Relaxed structures: PtTe2

In PtTe2, one Pt atom in 9 was replaced by Fe, In or Sb. All runs used one cell of 27 atoms, in which the atoms and the lattice relaxed.

PtTe2 (P-3m1), relaxed in HSE06 (our DFT code):
{"group": "P-3m1", "cell": {"a": 4.033, "c": 5.422}, "sites": [["Pt", "1a", 0, 0, 0], ["Te", "2d", "1/3", "2/3", 0.7514]]}

PtTe2 (P-3m1), relaxed in HSE12 (our DFT code):
{"group": "P-3m1", "cell": {"a": 4.019, "c": 5.51}, "sites": [["Pt", "1a", 0, 0, 0], ["Te", "2d", "1/3", "2/3", 0.755]]}

Fe substituting for Pt in PtTe2 (P-3m1), 1 in 9, relaxed in r2SCAN (our DFT code):
{"group": "R-3m", "cell": {"a": 12.073, "c": 16.519}, "sites": [["Fe", "3a", 0, 0, 0], ["Pt", "6c", 0, 0, 0.3315], ["Pt", "18f", 0, 0.3317, 0], ["Te", "18h", 0.1054, 0.2107, 0.9198], ["Te", "18h", 0.1101, 0.5551, 0.2525], ["Te", "18h", 0.1103, 0.5552, 0.916]]}

Fe substituting for Pt in PtTe2 (P-3m1), 1 in 9, relaxed in PBEsol (our DFT code):
{"group": "R-3m", "cell": {"a": 12.038, "c": 15.437}, "sites": [["Fe", "3a", 0, 0, 0], ["Pt", "6c", 0, 0, 0.3327], ["Pt", "18f", 0, 0.331, 0], ["Te", "18h", 0.1043, 0.2086, 0.9151], ["Te", "18h", 0.1093, 0.5546, 0.2467], ["Te", "18h", 0.1104, 0.5552, 0.9118]]}

Fe substituting for Pt in PtTe2 (P-3m1), 1 in 9, relaxed in SG4 (VASP) (doubtful: it relaxed to a cell whose proportions differ from the given one's by over 8%):
{"group": "R-3m", "cell": {"a": 12.011, "c": 15.208}, "sites": [["Fe", "3a", 0, 0, 0], ["Pt", "6c", 0, 0, 0.3331], ["Pt", "18f", 0, 0.331, 0], ["Te", "18h", 0.1043, 0.2086, 0.914], ["Te", "18h", 0.1091, 0.5545, 0.2454], ["Te", "18h", 0.1105, 0.5553, 0.911]]}

Fe substituting for Pt in PtTe2 (P-3m1), 1 in 9, relaxed in r2SCAN+rVV10 (our DFT code):
{"group": "R-3m", "cell": {"a": 12.043, "c": 15.862}, "sites": [["Fe", "3a", 0, 0, 0], ["Pt", "6c", 0, 0, 0.3319], ["Pt", "18f", 0, 0.3314, 0], ["Te", "18h", 0.1051, 0.2102, 0.9164], ["Te", "18h", 0.1097, 0.5549, 0.2487], ["Te", "18h", 0.1104, 0.5552, 0.9128]]}

Fe substituting for Pt in PtTe2 (P-3m1), 1 in 9, relaxed in HSE06 (our DFT code):
{"group": "R-3m", "cell": {"a": 12.036, "c": 16.211}, "sites": [["Fe", "3a", 0, 0, 0], ["Pt", "6c", 0, 0, 0.3316], ["Pt", "18f", 0, 0.3317, 0], ["Te", "18h", 0.106, 0.2119, 0.9188], ["Te", "18h", 0.11, 0.555, 0.2523], ["Te", "18h", 0.1104, 0.5552, 0.9156]]}

Fe substituting for Pt in PtTe2 (P-3m1), 1 in 9, relaxed in HSE12 (our DFT code):
{"group": "R-3m", "cell": {"a": 12.012, "c": 16.324}, "sites": [["Fe", "3a", 0, 0, 0], ["Pt", "6c", 0, 0, 0.3315], ["Pt", "18f", 0, 0.3319, 0], ["Te", "18h", 0.1066, 0.2132, 0.9191], ["Te", "18h", 0.1101, 0.555, 0.253], ["Te", "18h", 0.1104, 0.5552, 0.9162]]}

In substituting for Pt in PtTe2 (P-3m1), 1 in 9, relaxed in r2SCAN (our DFT code) (doubtful):
{"group": "R-3m", "cell": {"a": 12.135, "c": 17.748}, "sites": [["In", "3a", 0, 0, 0], ["Pt", "6c", 0, 0, 0.3322], ["Pt", "18f", 0, 0.3357, 0], ["Te", "18h", 0.0952, 0.5476, 0.5839], ["Te", "18h", 0.1107, 0.2213, 0.5901], ["Te", "18h", 0.1109, 0.5555, 0.9218]]}

In substituting for Pt in PtTe2 (P-3m1), 1 in 9, relaxed in PBEsol (our DFT code) (doubtful: it relaxed to a cell whose proportions differ from the given one's by over 8%):
{"group": "R-3m", "cell": {"a": 12.203, "c": 15.68}, "sites": [["In", "3a", 0, 0, 0], ["Pt", "6c", 0, 0, 0.3329], ["Pt", "18f", 0, 0.3361, 0], ["Te", "18h", 0.097, 0.5485, 0.5768], ["Te", "18h", 0.1105, 0.221, 0.5805], ["Te", "18h", 0.1109, 0.2218, 0.2468]]}

In substituting for Pt in PtTe2 (P-3m1), 1 in 9, relaxed in r2SCAN+rVV10 (our DFT code) (doubtful: it relaxed to a cell whose proportions differ from the given one's by over 8%):
{"group": "R-3m", "cell": {"a": 12.177, "c": 16.268}, "sites": [["In", "3a", 0, 0, 0], ["Pt", "6c", 0, 0, 0.3328], ["Pt", "18f", 0, 0.336, 0], ["Te", "18h", 0.0977, 0.5489, 0.5783], ["Te", "18h", 0.1106, 0.2212, 0.5829], ["Te", "18h", 0.111, 0.222, 0.2489]]}

In substituting for Pt in PtTe2 (P-3m1), 1 in 9, relaxed in HSE06 (our DFT code) (doubtful: it relaxed to a cell whose proportions differ from the given one's by over 8%):
{"group": "R-3m", "cell": {"a": 12.035, "c": 19.051}, "sites": [["In", "3a", 0, 0, 0], ["Pt", "6c", 0, 0, 0.3322], ["Pt", "18f", 0, 0.3355, 0], ["Te", "18h", 0.0921, 0.5461, 0.5891], ["Te", "18h", 0.1107, 0.5554, 0.9276], ["Te", "18h", 0.1109, 0.2218, 0.5964]]}

In substituting for Pt in PtTe2 (P-3m1), 1 in 9, relaxed in HSE12 (our DFT code):
{"group": "R-3m", "cell": {"a": 12.011, "c": 18.964}, "sites": [["In", "3a", 0, 0, 0], ["Pt", "6c", 0, 0, 0.332], ["Pt", "18f", 0, 0.3355, 0], ["Te", "18h", 0.0925, 0.5463, 0.5888], ["Te", "18h", 0.1106, 0.5553, 0.9272], ["Te", "18h", 0.1109, 0.2218, 0.5962]]}

Sb substituting for Pt in PtTe2 (P-3m1), 1 in 9, relaxed in r2SCAN (our DFT code):
{"group": "R-3m", "cell": {"a": 12.14, "c": 17.186}, "sites": [["Pt", "6c", 0, 0, 0.3317], ["Pt", "18f", 0, 0.3346, 0], ["Sb", "3a", 0, 0, 0], ["Te", "18h", 0.0965, 0.5482, 0.5778], ["Te", "18h", 0.1098, 0.5549, 0.9195], ["Te", "18h", 0.1107, 0.2214, 0.5876]]}

Sb substituting for Pt in PtTe2 (P-3m1), 1 in 9, relaxed in PBEsol (our DFT code) (doubtful: it relaxed to a cell whose proportions differ from the given one's by over 8%):
{"group": "R-3m", "cell": {"a": 12.198, "c": 15.713}, "sites": [["Pt", "6c", 0, 0, 0.3333], ["Pt", "18f", 0, 0.3352, 0], ["Sb", "3a", 0, 0, 0], ["Te", "18h", 0.095, 0.5475, 0.5731], ["Te", "18h", 0.1106, 0.2212, 0.5801], ["Te", "18h", 0.111, 0.2221, 0.2476]]}

Sb substituting for Pt in PtTe2 (P-3m1), 1 in 9, relaxed in SG4 (VASP) (doubtful: it relaxed to a cell whose proportions differ from the given one's by over 8%):
{"group": "R-3m", "cell": {"a": 12.179, "c": 15.464}, "sites": [["Pt", "6c", 0, 0, 0.3334], ["Pt", "18f", 0, 0.3351, 0], ["Sb", "3a", 0, 0, 0], ["Te", "18h", 0.0952, 0.5476, 0.5725], ["Te", "18h", 0.1106, 0.2212, 0.5788], ["Te", "18h", 0.111, 0.2219, 0.2465]]}

Sb substituting for Pt in PtTe2 (P-3m1), 1 in 9, relaxed in r2SCAN+rVV10 (our DFT code):
{"group": "R-3m", "cell": {"a": 12.161, "c": 16.303}, "sites": [["Pt", "6c", 0, 0, 0.3325], ["Pt", "18f", 0, 0.3349, 0], ["Sb", "3a", 0, 0, 0], ["Te", "18h", 0.0965, 0.5482, 0.5743], ["Te", "18h", 0.1105, 0.5553, 0.916], ["Te", "18h", 0.1107, 0.2214, 0.5829]]}

Sb substituting for Pt in PtTe2 (P-3m1), 1 in 9, relaxed in HSE06 (our DFT code):
{"group": "R-3m", "cell": {"a": 12.095, "c": 16.899}, "sites": [["Pt", "6c", 0, 0, 0.3312], ["Pt", "18f", 0, 0.3343, 0], ["Sb", "3a", 0, 0, 0], ["Te", "18h", 0.0972, 0.5486, 0.5768], ["Te", "18h", 0.1095, 0.5548, 0.9189], ["Te", "18h", 0.1106, 0.2213, 0.5877]]}
